Relaxed structures: MgZrRhIn

Films of MgZrRhIn with (110) faces were cut to different thicknesses. Each has the bulk's composition, and bare surfaces. The in-plane lattice was held at the bulk's, and all atoms relaxed.

MgZrRhIn (F-43m), relaxed in LDA+SOC (our DFT code):
{"group": "F-43m", "cell": {"a": 6.491}, "sites": [["In", "4d", 0.25, 0.25, 0.75], ["Mg", "4a", 0, 0, 0], ["Rh", "4b", 0, 0, 0.5], ["Zr", "4c", 0.25, 0.25, 0.25]]}

MgZrRhIn (F-43m), relaxed in r2SCAN+SOC (our DFT code):
{"group": "F-43m", "cell": {"a": 6.599}, "sites": [["In", "4d", 0.25, 0.25, 0.75], ["Mg", "4a", 0, 0, 0], ["Rh", "4b", 0, 0, 0.5], ["Zr", "4c", 0.25, 0.25, 0.25]]}

The (110) surface of MgZrRhIn (F-43m), 4.6 Å film, relaxed in r2SCAN (our DFT code):
8
Lattice="6.5994 0 0 0 4.6665 0 0 0 15.3175" pbc="T T F"
Mg 3.559 2.333 5.481
In 1.609 0 6.274
Rh 6.352 2.333 6.545
Zr 4.979 0 7.028
Zr 1.68 2.333 8.289
Rh 3.052 0 8.773
In 4.908 2.333 9.043
Mg 0.259 0 9.837

The (110) surface of MgZrRhIn (F-43m), 4.6 Å film, relaxed in PBEsol (VASP):
8
Lattice="6.5573 0 0 0 4.6367 0 0 0 15.3175" pbc="T T F"
Mg 3.604 2.318 5.543
In 1.524 0 6.289
Rh 6.274 2.318 6.538
Zr 4.991 0 7.098
Zr 1.713 2.318 8.219
Rh 2.995 0 8.779
In 4.803 2.318 9.029
Mg 0.326 0 9.775

The (110) surface of MgZrRhIn (F-43m), 4.6 Å film, relaxed in LDA+SOC (our DFT code):
8
Lattice="6.4915 0 0 0 4.5902 0 0 0 15.3175" pbc="T T F"
Mg 3.574 2.295 5.558
In 1.511 0 6.3
Rh 6.204 2.295 6.55
Zr 4.94 0 7.109
Zr 1.695 2.295 8.209
Rh 2.958 0 8.768
In 4.757 2.295 9.018
Mg 0.328 0 9.759

The (110) surface of MgZrRhIn (F-43m), 4.6 Å film, relaxed in r2SCAN+SOC (our DFT code):
8
Lattice="6.5986 0 0 0 4.6659 0 0 0 15.3175" pbc="T T F"
Mg 3.558 2.333 5.483
In 1.608 0 6.277
Rh 6.351 2.333 6.542
Zr 4.979 0 7.028
Zr 1.68 2.333 8.289
Rh 3.052 0 8.775
In 4.908 2.333 9.041
Mg 0.259 0 9.835

The (110) surface of MgZrRhIn (F-43m), 7.0 Å film, relaxed in r2SCAN (our DFT code):
12
Lattice="6.5994 0 0 0 4.6665 0 0 0 17.635" pbc="T T F"
Mg 3.001 2.333 5.697
In 1.602 0 6.379
Zr 4.917 0 6.634
Rh 0.144 2.333 6.803
Mg 0.151 0 8.818
Rh 3.439 0 8.818
Zr 1.85 2.333 8.818
In 4.928 2.333 8.818
Rh 0.144 2.333 10.832
Zr 4.917 0 11.001
In 1.602 0 11.256
Mg 3.001 2.333 11.938

The (110) surface of MgZrRhIn (F-43m), 7.0 Å film, relaxed in PBEsol (VASP):
12
Lattice="6.5573 0 0 0 4.6367 0 0 0 17.635" pbc="T T F"
Mg 3.019 2.318 5.74
In 1.598 0 6.401
Zr 4.897 0 6.65
Rh 0.114 2.318 6.81
Mg 0.152 0 8.818
Rh 3.389 0 8.818
Zr 1.834 2.318 8.818
In 4.878 2.318 8.818
Rh 0.114 2.318 10.825
Zr 4.897 0 10.985
In 1.598 0 11.234
Mg 3.019 2.318 11.895

The (110) surface of MgZrRhIn (F-43m), 7.0 Å film, relaxed in LDA+SOC (our DFT code):
12
Lattice="6.4915 0 0 0 4.5902 0 0 0 17.635" pbc="T T F"
Mg 2.971 2.295 5.748
In 1.59 0 6.433
Zr 4.85 0 6.664
Rh 0.117 2.295 6.83
Mg 0.148 0 8.818
Rh 3.361 0 8.818
Zr 1.817 2.295 8.818
In 4.83 2.295 8.818
Rh 0.117 2.295 10.805
Zr 4.85 0 10.971
In 1.59 0 11.202
Mg 2.971 2.295 11.887

The (110) surface of MgZrRhIn (F-43m), 7.0 Å film, relaxed in r2SCAN+SOC (our DFT code):
12
Lattice="6.5986 0 0 0 4.6659 0 0 0 17.635" pbc="T T F"
Mg 2.998 2.333 5.694
In 1.602 0 6.38
Zr 4.916 0 6.635
Rh 0.146 2.333 6.804
Mg 0.151 0 8.818
Rh 3.44 0 8.818
Zr 1.851 2.333 8.818
In 4.927 2.333 8.818
Rh 0.146 2.333 10.832
Zr 4.916 0 11
In 1.602 0 11.255
Mg 2.998 2.333 11.941

The (110) surface of MgZrRhIn (F-43m), 9.3 Å film, relaxed in r2SCAN (our DFT code):
16
Lattice="6.5994 0 0 0 4.6665 0 0 0 19.9526" pbc="T T F"
Mg 2.89 2.333 5.464
In 1.558 0 6.353
Zr 4.771 0 6.702
Rh 0.095 2.333 6.79
Zr 1.909 2.333 8.57
Mg 0.11 0 8.839
In 4.985 2.333 8.813
Rh 3.48 0 8.917
Rh 0.18 2.333 11.035
In 1.685 0 11.139
Mg 3.41 2.333 11.113
Zr 5.209 0 11.383
Rh 3.395 0 13.163
Zr 1.471 2.333 13.25
In 4.858 2.333 13.599
Mg 6.19 0 14.489

The (110) surface of MgZrRhIn (F-43m), 9.3 Å film, relaxed in PBEsol (VASP):
16
Lattice="6.5573 0 0 0 4.6367 0 0 0 19.9526" pbc="T T F"
Mg 2.938 2.318 5.536
In 1.565 0 6.411
Zr 4.773 0 6.707
Rh 0.07 2.318 6.771
Zr 1.866 2.318 8.593
In 4.939 2.318 8.805
Mg 0.094 0 8.868
Rh 3.428 0 8.915
Rh 0.149 2.318 11.038
In 1.66 0 11.148
Mg 3.372 2.318 11.085
Zr 5.144 0 11.36
Rh 3.349 0 13.182
Zr 1.495 2.318 13.246
In 4.843 2.318 13.541
Mg 6.216 0 14.416

The (110) surface of MgZrRhIn (F-43m), 9.3 Å film, relaxed in LDA+SOC (our DFT code):
16
Lattice="6.4915 0 0 0 4.5902 0 0 0 19.9526" pbc="T T F"
Mg 2.894 2.295 5.58
In 1.561 0 6.457
Zr 4.736 0 6.731
Rh 0.065 2.295 6.799
Zr 1.843 2.295 8.619
In 4.89 2.295 8.822
Mg 0.091 0 8.875
Rh 3.396 0 8.924
Rh 0.15 2.295 11.029
In 1.644 0 11.13
Mg 3.337 2.295 11.077
Zr 5.089 0 11.334
Rh 3.311 0 13.154
Zr 1.49 2.295 13.222
In 4.806 2.295 13.496
Mg 6.139 0 14.373

The (110) surface of MgZrRhIn (F-43m), 9.3 Å film, relaxed in r2SCAN+SOC (our DFT code):
16
Lattice="6.5986 0 0 0 4.6659 0 0 0 19.9526" pbc="T T F"
Mg 2.889 2.333 5.464
In 1.561 0 6.356
Zr 4.773 0 6.701
Rh 0.093 2.333 6.788
Zr 1.908 2.333 8.572
Mg 0.109 0 8.84
In 4.984 2.333 8.813
Rh 3.479 0 8.917
Rh 0.18 2.333 11.035
In 1.685 0 11.139
Mg 3.409 2.333 11.113
Zr 5.207 0 11.381
Rh 3.392 0 13.165
Zr 1.474 2.333 13.252
In 4.86 2.333 13.597
Mg 6.189 0 14.489

The (110) surface of MgZrRhIn (F-43m), 11.6 Å film, relaxed in r2SCAN (our DFT code):
20
Lattice="6.5994 0 0 0 4.6665 0 0 0 22.2701" pbc="T T F"
Mg 2.941 2.333 5.526
In 1.583 0 6.382
Zr 4.823 0 6.61
Rh 0.07 2.333 6.72
Zr 1.82 2.333 8.618
Mg 0.097 0 8.823
Rh 3.403 0 8.805
In 4.975 2.333 8.827
In 1.697 0 11.135
Zr 5.018 0 11.135
Rh 0.088 2.333 11.135
Mg 3.267 2.333 11.135
Mg 0.097 0 13.447
In 4.975 2.333 13.443
Rh 3.403 0 13.465
Zr 1.82 2.333 13.652
Rh 0.07 2.333 15.55
Zr 4.823 0 15.66
In 1.583 0 15.888
Mg 2.941 2.333 16.744

The (110) surface of MgZrRhIn (F-43m), 11.6 Å film, relaxed in PBEsol (VASP):
20
Lattice="6.5573 0 0 0 4.6367 0 0 0 22.2701" pbc="T T F"
Mg 2.975 2.318 5.624
In 1.583 0 6.43
Zr 4.825 0 6.634
Rh 0.045 2.318 6.73
Zr 1.79 2.318 8.659
Mg 0.086 0 8.847
Rh 3.372 0 8.826
In 4.922 2.318 8.829
In 1.684 0 11.135
Zr 4.974 0 11.135
Rh 0.072 2.318 11.135
Mg 3.254 2.318 11.135
Mg 0.086 0 13.424
Rh 3.372 0 13.444
In 4.922 2.318 13.441
Zr 1.79 2.318 13.611
Rh 0.045 2.318 15.54
Zr 4.825 0 15.636
In 1.583 0 15.84
Mg 2.975 2.318 16.646

The (110) surface of MgZrRhIn (F-43m), 11.6 Å film, relaxed in LDA+SOC (our DFT code):
20
Lattice="6.4915 0 0 0 4.5902 0 0 0 22.2701" pbc="T T F"
Mg 2.933 2.295 5.683
In 1.575 0 6.487
Zr 4.786 0 6.671
Rh 0.043 2.295 6.772
Zr 1.766 2.295 8.698
Rh 3.341 0 8.848
Mg 0.082 0 8.87
In 4.871 2.295 8.853
In 1.67 0 11.135
Zr 4.924 0 11.135
Rh 0.073 2.295 11.135
Mg 3.227 2.295 11.135
Mg 0.082 0 13.4
Rh 3.341 0 13.422
In 4.871 2.295 13.418
Zr 1.766 2.295 13.572
Rh 0.043 2.295 15.498
Zr 4.786 0 15.599
In 1.575 0 15.783
Mg 2.933 2.295 16.587

The (110) surface of MgZrRhIn (F-43m), 11.6 Å film, relaxed in r2SCAN+SOC (our DFT code):
20
Lattice="6.5986 0 0 0 4.6659 0 0 0 22.2701" pbc="T T F"
Mg 2.941 2.333 5.529
In 1.583 0 6.385
Zr 4.823 0 6.61
Rh 0.07 2.333 6.719
Zr 1.819 2.333 8.622
Mg 0.096 0 8.823
Rh 3.403 0 8.806
In 4.973 2.333 8.826
In 1.698 0 11.135
Zr 5.017 0 11.135
Rh 0.09 2.333 11.135
Mg 3.268 2.333 11.135
Mg 0.096 0 13.447
In 4.973 2.333 13.444
Rh 3.403 0 13.464
Zr 1.819 2.333 13.649
Rh 0.07 2.333 15.551
Zr 4.823 0 15.66
In 1.583 0 15.885
Mg 2.941 2.333 16.741
